NbAg6Sb (P4/mmm)

NbAg6Sb was modelled from TaPd6Sb (P4/mmm) by replacing Pd by Ag, then replacing Ta by Nb.

Method
r2SCAN: meta-GGA DFT (our DFT code), gave the structure
HSE06: hybrid DFT (our DFT code), relaxed for itself
PBEsol: plane-wave DFT (our DFT code), relaxed for itself
PET-OMat-S: machine-learned potential, relaxed for itself

Computing times, on virtual CPUs of a shared AMD EPYC server
Method | k-points | One run
r2SCAN (our DFT code) | 8×8×5 | 60 s on 1 CPU
PBEsol (our DFT code) | 8×8×5 | 36 s on 1 CPU
MS-B86bl (VASP) | 8×8×5 | not given
HSE06 (our DFT code) | 7×7×4 | 58 s on 6 CPUs
PET-OMat-S | n/a | under 1 s on 1 CPU
PBEsol+DMFT (w2dynamics) | 8×8×6 | not given
One run is the wall time to compute the 8-atom cell from scratch, at fixed geometry with those k-points, plus any analysis of its bands, orbitals and charges, which differs between methods. DMFT's k-points and times are for primitive cells, which can have fewer atoms, and one run covers its bands and all the iterations of its loop.

The cell's proportions changed by 57% as it relaxed. A machine-learned potential finds that this structure, once disturbed, distorts and gains at least 41 meV per atom. HSE06 tends to make a metal's bands too wide and its moments too large, so a GGA is often nearer to measurement. The density of states is a broadened average over interpolated bands, and can be 20% or more from the value at the Fermi level itself.

Properties
Formation energy (eV/atom): r2SCAN gives 0.214, HSE06 gives 0.210, PBEsol gives 0.177, PET-OMat-S gives 0.186
Volume per atom (Å³): r2SCAN gives 18.49, HSE06 gives 18.57, PBEsol gives 17.84, PET-OMat-S gives 18.92
Density of states at E_F (states/eV per atom): r2SCAN gives 0.48, HSE06 gives 0.42, PBEsol gives 0.49
Highest phonon at Γ (cm⁻¹): HSE06 gives 188, PBEsol gives 201, PET-OMat-S gives 171

It has no band gap in r2SCAN. It has none in HSE06 either. Dynamical mean-field theory (PBEsol+DMFT in w2dynamics; U = 3 eV and J = 0.48 eV on Nb d; a static U of 2 eV on Sb p) describes the paramagnet at 600 K. Such results depend on U and J, and some true Mott insulators stay metals. The paramagnet is a Fermi liquid. It has a mass enhancement of 1.2 and no large unscreened d moment.

Stability
At 0 K, r2SCAN finds almost no stiffness against one strain. In r2SCAN it is unstable against its elements.

Structure
The crystal is tetragonal (P4/mmm). Its primitive cell in POSCAR format:
NbAg6Sb
1.0
5.0172 0 0
0 5.0172 0
0 0 5.8763
Ag Sb Nb
6 1 1
Direct
0.5 0.5 0
0.5 0.5 0.5
0 0.5 0.2393
0 0.5 0.7607
0.5 0 0.2393
0.5 0 0.7607
0 0 0.5
0 0 0